Tetragonal Li2VNbSe6 from first principles

This crystal was built from Li2TaNbO6 (P4/m; itself made from LiTaO3 by substitution) by replacing O by Se, then replacing Ta by V.

Method
PBEsol: plane-wave DFT (GPAW), gave the structure
PET-OMat-S: machine-learned potential, relaxed for itself

Computing times, on virtual CPUs of a shared server
Method | k-points | One run
PBEsol (GPAW) | 5×5×7 | 3.3 min on 2 CPUs
PET-OMat-S | n/a | under 1 s on 1 CPU
One run is the wall time to compute the 10-atom cell from scratch, at fixed geometry with those k-points, plus any analysis of its bands, orbitals and charges, which differs between methods.

A machine-learned potential finds that this structure, once disturbed, distorts and gains at least 99 meV per atom. The density of states is a broadened average over interpolated bands, and can be 20% or more from the value at the Fermi level itself.

Structure
The crystal is tetragonal (P4/m). Its primitive cell in extended XYZ format, in Å:
10
Lattice="6.5108 0 0 0 6.5108 0 0 0 4.9496" pbc="T T T"
Li 3.255 0 2.475
Li 0 3.255 2.475
Se 0 0 2.475
Se 4.182 0.995 0
Se 0.995 2.328 0
Se 3.255 3.255 2.475
Se 5.516 4.182 0
Se 2.328 5.516 0
Nb 0 0 0
V 3.255 3.255 0

Properties
Property | Method and value
Formation energy (eV/atom) | PBEsol gives −0.640, PET-OMat-S gives −0.586
Volume per atom (Å³) | PBEsol gives 20.98, PET-OMat-S gives 22.13
Bulk modulus (GPa) | PET-OMat-S gives 56
Density of states at E_F (states/eV per atom) | PBEsol gives 0.41

It has no band gap in PBEsol, and the states at the Fermi level are mainly V d and Se p.

Stability
At 0 K, PET-OMat-S finds it unstable, with imaginary vibration at the zone centre (down to 151i cm⁻¹).